Computed properties of Zr5SeS3 (Cm)

This crystal was modelled from Zr5Se4 (I4/m) by replacing 75% of the Se by S in an ordered pattern.

How was it computed?
VASP relaxed the cell in r2SCAN, with PBE PAW potentials (S, Se, Zr_sv), a 450 eV cutoff, Gaussian smearing of 0.1 eV. A copy was also relaxed with PBEsol (Quantum ESPRESSO) and the machine-learned potential MACE-MPA-0.

Computing times, on virtual CPUs of a shared Intel Xeon server
Method | k-points | One run
r2SCAN (VASP) | 9×9×9 | not given
r2SCAN (GPAW) | 9×9×9 | 31 min on 8 CPUs
PBEsol (Quantum ESPRESSO) | 9×9×9 | not given
MACE-MPA-0 | n/a | under 1 s on 1 CPU
One run is the wall time to compute the 9-atom cell from scratch, at fixed geometry with those k-points, plus any analysis of its bands, orbitals and charges, which differs between methods.

The formation energy's elemental references include the S8 molecule. The density of states is a broadened average over interpolated bands, and can be 20% or more from the value at the Fermi level itself.

Where are the atoms?
data_Zr5SeS3
_symmetry_space_group_name_H-M 'Cm'
_symmetry_Int_Tables_number 8
_cell_length_a 14.478
_cell_length_b 3.583
_cell_length_c 10.045
_cell_angle_alpha 90
_cell_angle_beta 133.7
_cell_angle_gamma 90
loop_
_atom_site_label
_atom_site_fract_x
_atom_site_fract_y
_atom_site_fract_z
Se1 0.9429 0 0.2226
S1 0.058 0 0.791
S2 0.2521 0 0.3106
S3 0.7496 0 0.6859
Zr1 0.9993 0 0.9995
Zr2 0.6906 0 0.0584
Zr3 0.3011 0 0.9302
Zr4 0.3739 0 0.6653
Zr5 0.6325 0 0.3366

What is known of its stability?
At 0 K, MACE-MPA-0 finds no imaginary vibration in a supercell of 18 atoms.

What does the calculation predict?
Method | Formation energy (eV/atom) | Volume per atom (Å³) | Bulk modulus (GPa) | Density of states within 0.4 eV of E_F (states/eV per atom)
r2SCAN | −1.415 | 20.93 | n/a | 0.61
PBEsol | −1.374 | 20.25 | n/a | 0.66
MACE-MPA-0 | −1.254 | 20.94 | 81 | n/a

It has no band gap in r2SCAN, and the states at the Fermi level are mainly Zr d. The tight-binding model GFN1-xTB has no result, as it failed a test of convergence.